Relaxed structures: MnPtSb

The outermost plane of Mn on both faces of a (110) film of MnPtSb was replaced by Sc, Cu or Re. The film has 15 atoms in its cell. They relaxed, at the in-plane lattice that an earlier step gave it.

A (110) film of MnPtSb, about 11 Å thick, spin-polarized, relaxed in PBE (GPAW):
15
Lattice="6.2306 0 0 0 4.4057 0 0 0 21.8088" pbc="T T F"
Sb 3.194 2.203 6.315
Pt 1.611 0 6.678
Mn 0.121 2.203 6.655
Mn 3.102 0 8.733
Sb 6.152 0 8.698
Pt 4.617 2.203 8.705
Pt 1.469 0 10.904
Sb 3.053 2.203 10.904
Mn 6.169 2.203 10.904
Mn 3.102 0 13.076
Sb 6.152 0 13.111
Pt 4.617 2.203 13.104
Pt 1.611 0 15.13
Mn 0.121 2.203 15.153
Sb 3.194 2.203 15.494

A (110) film of MnPtSb, about 11 Å thick, with Sc for the outermost Mn, spin-polarized, relaxed in PBE (GPAW):
15
Lattice="6.2306 0 0 0 4.4057 0 0 0 22.2203" pbc="T T F"
Sb 3.226 2.203 6.444
Sc 0.055 2.203 6.676
Pt 1.609 0 6.874
Mn 3.122 0 8.949
Sb 6.161 0 8.921
Pt 4.623 2.203 8.87
Pt 1.493 0 11.11
Sb 3.048 2.203 11.11
Mn 6.153 2.203 11.11
Mn 3.122 0 13.272
Sb 6.161 0 13.299
Pt 4.623 2.203 13.35
Pt 1.609 0 15.346
Sc 0.055 2.203 15.544
Sb 3.226 2.203 15.776

A (110) film of MnPtSb, about 11 Å thick, with Cu for the outermost Mn, spin-polarized, relaxed in PBE (GPAW):
15
Lattice="6.2306 0 0 0 4.4057 0 0 0 22.2203" pbc="T T F"
Sb 3.11 2.203 6.548
Pt 1.689 0 6.85
Cu 0.442 2.203 7.402
Sb 6.112 0 8.858
Pt 4.526 2.203 8.903
Mn 3.045 0 8.975
Pt 1.361 0 11.11
Sb 2.978 2.203 11.11
Mn 6.098 2.203 11.11
Mn 3.045 0 13.245
Pt 4.526 2.203 13.317
Sb 6.112 0 13.362
Cu 0.442 2.203 14.818
Pt 1.689 0 15.37
Sb 3.11 2.203 15.672

A (110) film of MnPtSb, about 11 Å thick, with Re for the outermost Mn, spin-polarized, relaxed in PBE (GPAW):
15
Lattice="6.2306 0 0 0 4.4057 0 0 0 22.2203" pbc="T T F"
Sb 3.17 2.203 6.481
Pt 1.425 0 6.781
Re 0.135 2.203 6.897
Mn 3.101 0 8.856
Pt 4.647 2.203 8.856
Sb 6.192 0 8.971
Pt 1.57 0 11.11
Mn 0.019 2.203 11.11
Sb 3.127 2.203 11.11
Sb 6.192 0 13.25
Mn 3.101 0 13.364
Pt 4.647 2.203 13.364
Re 0.135 2.203 15.323
Pt 1.425 0 15.439
Sb 3.17 2.203 15.739
